Relaxed structures: HfNiSn

Biaxial strain was applied to HfNiSn in the (001) plane. Positive strain is tensile. The atoms and the rest of the lattice relaxed, so that the only stress is the imposed one.

HfNiSn (F-43m), relaxed in revPBE (SIESTA):
{"group": "F-43m", "cell": {"a": 6.163}, "sites": [["Hf", "4a", 0, 0, 0], ["Ni", "4c", 0.25, 0.25, 0.25], ["Sn", "4b", 0, 0, 0.5]]}

HfNiSn (F-43m), +1.2% biaxial strain in the (001) plane, relaxed in PBEsol (VASP):
{"group": "I-4m2", "cell": {"a": 4.318, "c": 5.993}, "sites": [["Hf", "2a", 0, 0, 0], ["Ni", "2c", 0, 0.5, 0.25], ["Sn", "2b", 0, 0, 0.5]]}

HfNiSn (F-43m), +1.2% biaxial strain in the (001) plane, relaxed in revPBE (SIESTA):
{"group": "I-4m2", "cell": {"a": 4.41, "c": 6.117}, "sites": [["Hf", "2a", 0, 0, 0], ["Ni", "2d", 0, 0.5, 0.75], ["Sn", "2b", 0, 0, 0.5]]}

HfNiSn (F-43m), +2.4% biaxial strain in the (001) plane, relaxed in PBEsol (VASP):
{"group": "I-4m2", "cell": {"a": 4.369, "c": 5.955}, "sites": [["Hf", "2a", 0, 0, 0], ["Ni", "2c", 0, 0.5, 0.25], ["Sn", "2b", 0, 0, 0.5]]}

HfNiSn (F-43m), +2.4% biaxial strain in the (001) plane, relaxed in revPBE (SIESTA):
{"group": "I-4m2", "cell": {"a": 4.462, "c": 6.078}, "sites": [["Hf", "2a", 0, 0, 0], ["Ni", "2c", 0, 0.5, 0.25], ["Sn", "2b", 0, 0, 0.5]]}

HfNiSn (F-43m), +3.6% biaxial strain in the (001) plane, relaxed in PBEsol (VASP):
{"group": "I-4m2", "cell": {"a": 4.42, "c": 5.92}, "sites": [["Hf", "2a", 0, 0, 0], ["Ni", "2d", 0, 0.5, 0.75], ["Sn", "2b", 0, 0, 0.5]]}

HfNiSn (F-43m), +3.6% biaxial strain in the (001) plane, relaxed in revPBE (SIESTA):
{"group": "I-4m2", "cell": {"a": 4.515, "c": 6.042}, "sites": [["Hf", "2a", 0, 0, 0], ["Ni", "2c", 0, 0.5, 0.25], ["Sn", "2b", 0, 0, 0.5]]}

HfNiSn (F-43m), +3.6% biaxial strain in the (001) plane, other dimensions held, relaxed in PBEsol (VASP):
{"group": "I-4m2", "cell": {"a": 4.42, "c": 6.034}, "sites": [["Hf", "2a", 0, 0, 0], ["Ni", "2d", 0, 0.5, 0.75], ["Sn", "2b", 0, 0, 0.5]]}

HfNiSn (F-43m), +3.6% biaxial strain in the (001) plane, other dimensions held, relaxed in revPBE (SIESTA):
{"group": "I-4m2", "cell": {"a": 4.515, "c": 6.163}, "sites": [["Hf", "2a", 0, 0, 0], ["Ni", "2c", 0, 0.5, 0.25], ["Sn", "2b", 0, 0, 0.5]]}
